Relaxed structures: Co4B3

One point defect at a time was put into Co4B3: B vacancy (10-fold site); Co-on-B antisite (9-fold site); Co vacancy (site 1 of 2). The perfect cell has 42 atoms. Its lattice was held, and the atoms relaxed.

Co4B3 (C2/c), spin-polarized, relaxed in r2SCAN:
{"group": "C2/c", "cell": {"a": 6.299, "b": 4.932, "c": 7.509, "beta": 99.42}, "sites": [["B", "4e", 0, 0.0723, 0.75], ["B", "8f", 0.2356, 0.0822, 0.9474], ["Co", "8f", 0.0436, 0.2466, 0.473], ["Co", "8f", 0.207, 0.4131, 0.7801]]}

A neutral B vacancy (10-fold site) in Co4B3 (C2/c), 42-atom cell, spin-polarized, relaxed in r2SCAN:
41
Lattice="-6.2984 0 -0.0957 1.3407 0 -7.3881 3.1492 -7.3976 0.0478" pbc="T T T"
Co -2.134 -6.185 -7.227
Co 1.025 -3.72 -7.222
Co -2.116 -1.223 -7.226
B -3.367 -2.868 -7.06
B -0.185 -5.335 -7.037
B -0.199 -0.413 -7.031
Co -0.256 -6.94 -5.755
Co -0.249 -2.079 -5.811
Co 2.898 -4.541 -5.706
B -2.144 -2.826 -5.589
B 1.006 -0.374 -5.541
Co -0.887 -4.541 -5.376
Co -4.038 -2.079 -5.367
Co 2.267 -6.94 -5.328
B -0.92 -2.868 -4.118
B -4.088 -0.413 -4.147
Co -2.154 -6.185 -3.951
B 2.196 -5.335 -4.045
Co -2.172 -1.223 -3.952
Co 0.986 -3.72 -3.86
Co -2.797 -3.667 -3.57
Co 0.352 -1.211 -3.52
Co 0.346 -6.152 -3.426
B -4.036 -2.053 -3.351
B 2.259 -6.978 -3.296
B -0.88 -4.53 -3.348
Co -0.934 -2.895 -2.105
Co -4.083 -0.427 -2.13
Co 2.233 -5.354 -2.032
B -2.814 -7.051 -1.895
B -2.814 -2.103 -1.895
B 0.335 -4.554 -1.847
Co -1.563 -5.354 -1.662
Co -4.694 -2.895 -1.684
Co -1.545 -0.427 -1.66
B -1.589 -6.978 -0.398
B -1.592 -2.053 -0.438
Co 0.325 -6.152 -0.268
B 1.55 -4.53 -0.346
Co -2.831 -3.667 -0.22
Co 0.319 -1.211 -0.174

A neutral B vacancy (10-fold site) in Co4B3 (C2/c), 42-atom cell, spin-polarized, relaxed in PBEsol:
41
Lattice="-6.2386 0 -0.0158 1.4223 0 -7.4341 3.1193 -7.2697 0.0079" pbc="T T T"
Co 1.134 -3.662 -7.358
Co -1.982 -6.079 -7.291
Co -1.977 -1.232 -7.309
B -0.071 -5.227 -7.005
B -3.258 -2.804 -6.994
B -0.129 -0.377 -7.017
Co -0.133 -2.1 -5.879
Co -0.141 -6.908 -5.826
Co 2.971 -4.524 -5.803
B -2.053 -2.767 -5.584
B 1.067 -0.371 -5.576
Co 2.275 -6.908 -5.325
Co -0.838 -4.524 -5.348
Co -3.972 -2.1 -5.288
B -0.847 -2.804 -4.173
B -3.976 -0.377 -4.15
B 2.205 -5.227 -4.147
Co -2.123 -6.079 -3.876
Co -2.129 -1.232 -3.858
Co 0.999 -3.662 -3.793
Co -2.707 -3.606 -3.601
Co 0.416 -1.174 -3.616
Co 0.401 -6.038 -3.513
B 2.261 -6.887 -3.305
B -0.849 -4.469 -3.317
B -3.972 -2.048 -3.278
Co -0.859 -2.765 -2.167
Co 2.268 -5.187 -2.123
Co -3.992 -0.349 -2.138
B -2.764 -6.908 -1.866
B 0.356 -4.47 -1.859
B -2.764 -2.066 -1.866
Co -1.557 -5.187 -1.594
Co -4.668 -2.765 -1.566
Co -1.535 -0.349 -1.594
B -1.555 -2.048 -0.455
B -1.55 -6.887 -0.412
B 1.56 -4.469 -0.4
Co 0.31 -6.038 -0.204
Co -2.821 -3.606 -0.132
Co 0.295 -1.174 -0.101

A neutral Co-on-B antisite (9-fold site) in Co4B3 (C2/c), 42-atom cell, spin-polarized, relaxed in r2SCAN:
42
Lattice="-6.2984 0 -0.0957 1.3407 0 -7.3881 3.1492 -7.3976 0.0478" pbc="T T T"
Co 1.506 -1.518 -7.376
Co 0.961 -3.847 -7.199
Co -2.159 -1.292 -7.215
B -0.29 -5.386 -7.054
B -3.408 -2.914 -7.023
B -0.252 -0.443 -6.992
Co -2.315 -6.12 -6.895
Co -0.268 -2.069 -5.775
Co -0.242 -6.943 -5.707
Co 2.844 -4.464 -5.7
B 0.986 -5.256 -5.543
B -2.145 -2.797 -5.547
B 0.995 -0.418 -5.51
Co 2.181 -6.932 -5.33
Co -0.862 -4.47 -5.349
Co -3.993 -2.037 -5.321
Co -2.153 -6.141 -4.104
B -0.878 -2.823 -4.087
B -4.033 -0.393 -4.139
B 2.222 -5.304 -4.029
Co 1.027 -3.67 -3.872
Co -2.112 -1.237 -3.914
Co 0.376 -6.069 -3.492
Co -2.733 -3.668 -3.544
Co 0.436 -1.184 -3.518
B -0.811 -4.452 -3.361
B 2.25 -6.975 -3.341
B -3.976 -2.055 -3.326
B -2.687 -6.966 -2.324
Co -3.794 -0.408 -2.217
Co -0.88 -2.854 -2.075
Co 2.284 -5.363 -1.988
B 0.378 -4.536 -1.859
B -2.766 -2.124 -1.9
Co -1.531 -5.251 -1.761
Co -4.699 -2.835 -1.654
Co -1.347 -0.41 -1.615
Co -1.987 -7.136 -0.574
B 1.496 -4.53 -0.363
B -1.666 -2.108 -0.405
Co 0.299 -6.218 -0.317
Co -2.891 -3.736 -0.228

A neutral Co-on-B antisite (9-fold site) in Co4B3 (C2/c), 42-atom cell, spin-polarized, relaxed in PBEsol:
42
Lattice="-6.2386 0 -0.0158 1.4223 0 -7.4341 3.1193 -7.2697 0.0079" pbc="T T T"
Co 1.066 -3.754 -7.296
Co 1.566 -1.394 -7.271
Co -2.025 -1.301 -7.2
B -0.206 -5.316 -7.104
Co -2.175 -6.069 -6.956
B -3.302 -2.846 -6.951
B -0.212 -0.42 -7.03
Co -0.157 -6.914 -5.788
Co 2.921 -4.449 -5.794
Co -0.189 -2.046 -5.781
B 1.043 -5.201 -5.652
B -2.059 -2.777 -5.549
B 1.049 -0.398 -5.492
Co 2.214 -6.858 -5.375
Co -0.774 -4.457 -5.368
Co -3.917 -2.071 -5.208
Co -2.113 -6.027 -4.094
B 2.228 -5.171 -4.124
B -0.829 -2.792 -4.126
B -3.916 -0.362 -4.102
Co -2.019 -1.215 -3.896
Co 1.016 -3.61 -3.793
Co 0.419 -5.973 -3.579
Co -2.678 -3.582 -3.564
Co 0.503 -1.121 -3.536
B 2.251 -6.846 -3.381
B -0.811 -4.417 -3.373
B -3.918 -2.052 -3.225
B -2.612 -6.765 -2.318
Co -3.602 -0.419 -2.174
Co 2.271 -5.177 -2.074
Co -0.83 -2.739 -2.139
B 0.368 -4.445 -1.874
B -2.74 -2.213 -1.825
Co -1.543 -5.072 -1.73
Co -1.234 -0.355 -1.576
Co -4.722 -2.696 -1.513
Co -1.854 -7.039 -0.644
B 1.5 -4.458 -0.398
B -1.601 -2.106 -0.398
Co 0.295 -6.072 -0.279
Co -2.886 -3.667 -0.168

A neutral Co vacancy (site 1 of 2) in Co4B3 (C2/c), 42-atom cell, spin-polarized, relaxed in r2SCAN:
41
Lattice="-6.2984 0 -0.0957 1.3407 0 -7.3881 3.1492 -7.3976 0.0478" pbc="T T T"
Co -2.153 -6.182 -7.24
Co 1.019 -3.739 -7.221
Co -2.127 -1.266 -7.212
B -3.379 -2.875 -7.059
B -0.227 -5.343 -7.036
B -0.225 -0.435 -7.005
Co -0.315 -6.977 -5.783
Co -0.2 -2.095 -5.801
Co 2.885 -4.517 -5.747
B -2.11 -2.833 -5.613
B 1.001 -5.327 -5.535
B 0.979 -0.402 -5.501
Co 2.244 -6.998 -5.275
Co -0.866 -4.516 -5.343
Co -3.962 -2.024 -5.335
B 2.218 -5.341 -4.076
B -0.943 -2.779 -4.119
B -3.99 -0.4 -4.122
Co -2.15 -6.176 -3.956
Co 0.991 -3.697 -3.897
Co -2.779 -3.599 -3.623
Co 0.364 -6.156 -3.516
Co 0.327 -1.195 -3.508
B -3.979 -2.003 -3.361
B 2.282 -6.958 -3.264
B -0.881 -4.493 -3.332
Co 2.225 -5.34 -2.052
Co -0.926 -2.884 -2.12
Co -4.068 -0.422 -2.128
B -2.832 -7.059 -1.909
B 0.327 -4.572 -1.86
B -2.793 -2.127 -1.887
Co -1.556 -5.367 -1.67
Co -4.693 -2.883 -1.716
Co -1.571 -0.443 -1.673
B -1.617 -6.991 -0.419
B 1.535 -4.527 -0.38
B -1.595 -2.069 -0.432
Co 0.295 -6.171 -0.199
Co -2.857 -3.694 -0.23
Co 0.316 -1.212 -0.158

A neutral Co vacancy (site 1 of 2) in Co4B3 (C2/c), 42-atom cell, spin-polarized, relaxed in PBEsol:
41
Lattice="-6.2386 0 -0.0158 1.4223 0 -7.4341 3.1193 -7.2697 0.0079" pbc="T T T"
Co -1.979 -6.082 -7.382
Co 1.137 -3.676 -7.335
Co -1.988 -1.247 -7.304
B -0.143 -5.215 -7.021
B -3.268 -2.799 -6.996
B -0.141 -0.362 -7
Co -0.198 -6.898 -5.852
Co 2.976 -4.52 -5.859
Co -0.137 -2.092 -5.848
B 1.067 -5.228 -5.576
B -2.041 -2.803 -5.604
B 1.041 -0.364 -5.543
Co -0.817 -4.493 -5.301
Co -3.94 -2.051 -5.264
Co 2.226 -6.971 -5.25
B 2.264 -5.224 -4.159
B -0.882 -2.716 -4.151
B -3.915 -0.392 -4.144
Co -2.101 -6.084 -3.881
Co 1.005 -3.658 -3.833
Co -2.682 -3.515 -3.663
Co 0.379 -1.169 -3.575
Co 0.418 -6.062 -3.548
B 2.297 -6.85 -3.268
B -0.852 -4.443 -3.305
B -3.948 -2.026 -3.287
Co 2.3 -5.155 -2.158
Co -0.864 -2.778 -2.156
Co -3.949 -0.367 -2.163
B -2.768 -6.93 -1.87
B 0.372 -4.471 -1.872
B -2.768 -2.108 -1.857
Co -1.502 -5.235 -1.608
Co -4.684 -2.758 -1.578
Co -1.572 -0.369 -1.616
B -1.564 -6.923 -0.428
B 1.556 -4.485 -0.441
B -1.561 -2.054 -0.447
Co 0.283 -6.05 -0.09
Co -2.834 -3.61 -0.129
Co 0.267 -1.189 -0.09
